Relaxed structures: Li2UO4

In Li2UO4, every Li atom was replaced by K, Rb or Ag. Each began in the structure of Li2UO4, and the atoms and the lattice relaxed within its symmetry.

Li2UO4 (I4/mmm), unstable to distortion according to a learned potential, relaxed in HSE06 (our DFT code):
{"group": "I4/mmm", "cell": {"a": 4.343, "c": 10.208}, "sites": [["Li", "4e", 0, 0, 0.3604], ["O", "4c", 0, 0.5, 0], ["O", "4e", 0, 0, 0.1822], ["U", "2a", 0, 0, 0]]}

Li2UO4 (I4/mmm), unstable to distortion according to a learned potential, relaxed in rVV10+U (our DFT code):
{"group": "I4/mmm", "cell": {"a": 4.413, "c": 10.287}, "sites": [["Li", "4e", 0, 0, 0.3614], ["O", "4c", 0, 0.5, 0], ["O", "4e", 0, 0, 0.1858], ["U", "2a", 0, 0, 0]]}

Li2UO4 (I4/mmm), unstable to distortion according to a learned potential, relaxed in revTPSS (VASP):
{"group": "I4/mmm", "cell": {"a": 4.348, "c": 10.436}, "sites": [["Li", "4e", 0, 0, 0.3575], ["O", "4c", 0, 0.5, 0], ["O", "4e", 0, 0, 0.1829], ["U", "2a", 0, 0, 0]]}

K2UO4 (I4/mmm), relaxed in rVV10+U (our DFT code):
{"group": "I4/mmm", "cell": {"a": 4.397, "c": 13.163}, "sites": [["K", "4e", 0, 0, 0.3486], ["O", "4c", 0, 0.5, 0], ["O", "4e", 0, 0, 0.1485], ["U", "2a", 0, 0, 0]]}

K2UO4 (I4/mmm), relaxed in revTPSS (VASP):
{"group": "I4/mmm", "cell": {"a": 4.352, "c": 13.347}, "sites": [["K", "4e", 0, 0, 0.3495], ["O", "4c", 0, 0.5, 0], ["O", "4e", 0, 0, 0.1456], ["U", "2a", 0, 0, 0]]}

Rb2UO4 (I4/mmm), relaxed in rVV10+U (our DFT code):
{"group": "I4/mmm", "cell": {"a": 4.415, "c": 13.868}, "sites": [["O", "4c", 0, 0.5, 0], ["O", "4e", 0, 0, 0.1412], ["Rb", "4e", 0, 0, 0.3456], ["U", "2a", 0, 0, 0]]}

Rb2UO4 (I4/mmm), relaxed in revTPSS (VASP):
{"group": "I4/mmm", "cell": {"a": 4.374, "c": 14.062}, "sites": [["O", "4c", 0, 0.5, 0], ["O", "4e", 0, 0, 0.1383], ["Rb", "4e", 0, 0, 0.3482], ["U", "2a", 0, 0, 0]]}

Ag2UO4 (I4/mmm), unstable to distortion according to a learned potential, relaxed in PBEsol (our DFT code):
{"group": "I4/mmm", "cell": {"a": 4.39, "c": 10.901}, "sites": [["Ag", "4e", 0, 0, 0.3711], ["O", "4c", 0, 0.5, 0], ["O", "4e", 0, 0, 0.174], ["U", "2a", 0, 0, 0]]}

Ag2UO4 (I4/mmm), unstable to distortion according to a learned potential, relaxed in rVV10+U (our DFT code):
{"group": "I4/mmm", "cell": {"a": 4.478, "c": 11.202}, "sites": [["Ag", "4e", 0, 0, 0.3673], ["O", "4c", 0, 0.5, 0], ["O", "4e", 0, 0, 0.1708], ["U", "2a", 0, 0, 0]]}

Ag2UO4 (I4/mmm), unstable to distortion according to a learned potential, relaxed in revTPSS (VASP):
{"group": "I4/mmm", "cell": {"a": 4.41, "c": 11.041}, "sites": [["Ag", "4e", 0, 0, 0.3717], ["O", "4c", 0, 0.5, 0], ["O", "4e", 0, 0, 0.1731], ["U", "2a", 0, 0, 0]]}
